Relaxed structures: NaCuMnSe2

In NaCuMnSe2, every Mn atom was replaced by Fe or Ni. Each began in the structure of NaCuMnSe2, and the atoms and the lattice relaxed within its symmetry.

NaCuNiSe2 (Cm), relaxed in PBEsol (VASP):
{"group": "Cm", "cell": {"a": 6.61, "b": 3.816, "c": 7.266, "beta": 90.02}, "sites": [["Cu", "2a", 0.1667, 0.5, 0.3852], ["Na", "2a", 0.4999, 0.5, 0.989], ["Ni", "2a", 0.3333, 0, 0.5918], ["Se", "2a", 0.1668, 0.5, 0.7138], ["Se", "2a", 0.3333, 0, 0.2597]]}
